Relaxed structures: NbMo2S3Se3

One point defect at a time was put into NbMo2S3Se3: S vacancy (site 1 of 3); Mo-on-Nb antisite; S-on-Mo antisite (site 1 of 2). The perfect cell has 36 atoms. Its lattice was held, and the atoms relaxed.

NbMo2S3Se3 (P3m1), relaxed in PBE+D3(BJ) (VASP):
{"group": "P3m1", "cell": {"a": 3.267, "c": 18.173}, "sites": [["Mo", "1a", 0, 0, 0.326], ["Mo", "1b", "1/3", "2/3", 0.0111], ["Nb", "1c", "2/3", "1/3", 0.66], ["S", "1a", 0, 0, 0.0936], ["S", "1b", "1/3", "2/3", 0.5744], ["S", "1c", "2/3", "1/3", 0.2434], ["Se", "1a", 0, 0, 0.9178], ["Se", "1b", "1/3", "2/3", 0.7565], ["Se", "1c", "2/3", "1/3", 0.4192]]}

A neutral S vacancy (site 1 of 3) in NbMo2S3Se3 (P3m1), 36-atom cell, relaxed in PBE+D3(BJ) (VASP):
{"group": "P3m1", "cell": {"a": 6.535, "c": 18.173}, "sites": [["Mo", "1b", "1/3", "2/3", 0.0099], ["Mo", "1c", "2/3", "1/3", 0.327], ["Mo", "3d", 0.1666, 0.3332, 0.3259], ["Mo", "3d", 0.3332, 0.1666, 0.01], ["Nb", "1a", 0, 0, 0.6623], ["Nb", "3d", 0.5027, 0.0054, 0.6612], ["S", "1a", 0, 0, 0.2432], ["S", "1c", "2/3", "1/3", 0.0926], ["S", "3d", 0.1667, 0.3335, 0.0926], ["S", "3d", 0.3323, 0.1662, 0.5752], ["S", "3d", 0.5005, 0.0011, 0.2437], ["Se", "1a", 0, 0, 0.4192], ["Se", "1b", "1/3", "2/3", 0.7544], ["Se", "1c", "2/3", "1/3", 0.9169], ["Se", "3d", 0.0024, 0.5012, 0.4196], ["Se", "3d", 0.1667, 0.3335, 0.9167], ["Se", "3d", 0.337, 0.1685, 0.7578]]}

A neutral Mo-on-Nb antisite in NbMo2S3Se3 (P3m1), 36-atom cell, relaxed in PBE+D3(BJ) (VASP):
{"group": "P3m1", "cell": {"a": 6.535, "c": 18.173}, "sites": [["Mo", "1a", 0, 0, 0.66], ["Mo", "1b", "1/3", "2/3", 0.0112], ["Mo", "1c", "2/3", "1/3", 0.3264], ["Mo", "3d", 0.1666, 0.3333, 0.3264], ["Mo", "3d", 0.3333, 0.1667, 0.0111], ["Nb", "3d", 0.0068, 0.5034, 0.6595], ["S", "1a", 0, 0, 0.2438], ["S", "1b", "1/3", "2/3", 0.5724], ["S", "1c", "2/3", "1/3", 0.0935], ["S", "3d", 0, 0.5, 0.2438], ["S", "3d", 0.1666, 0.3332, 0.0936], ["S", "3d", 0.3303, 0.1651, 0.5759], ["Se", "1a", 0, 0, 0.4196], ["Se", "1b", "1/3", "2/3", 0.7577], ["Se", "1c", "2/3", "1/3", 0.9176], ["Se", "3d", 0.1667, 0.3334, 0.9177], ["Se", "3d", 0.3306, 0.1653, 0.7544], ["Se", "3d", 0.5, 0.0001, 0.4196]]}

A neutral S-on-Mo antisite (site 1 of 2) in NbMo2S3Se3 (P3m1), 36-atom cell, relaxed in PBE+D3(BJ) (VASP):
{"group": "P3m1", "cell": {"a": 6.535, "c": 18.173}, "sites": [["Mo", "1b", "1/3", "2/3", 0.3268], ["Mo", "3d", 0.3329, 0.1665, 0.3268], ["Mo", "3d", 0.5022, 0.0044, 0.005], ["Nb", "1c", "2/3", "1/3", 0.6597], ["Nb", "3d", 0.1671, 0.3342, 0.6594], ["S", "1a", 0, 0, 0.0527], ["S", "1a", 0, 0, 0.5737], ["S", "1b", "1/3", "2/3", 0.0855], ["S", "1c", "2/3", "1/3", 0.2447], ["S", "3d", 0.1669, 0.3338, 0.244], ["S", "3d", 0.3512, 0.1756, 0.0945], ["S", "3d", 0.5002, 0.0005, 0.5737], ["Se", "1a", 0, 0, 0.7553], ["Se", "1b", "1/3", "2/3", 0.9136], ["Se", "1c", "2/3", "1/3", 0.42], ["Se", "3d", 0.1667, 0.3334, 0.42], ["Se", "3d", 0.3343, 0.1671, 0.9125], ["Se", "3d", 0.5005, 0.0011, 0.756]]}
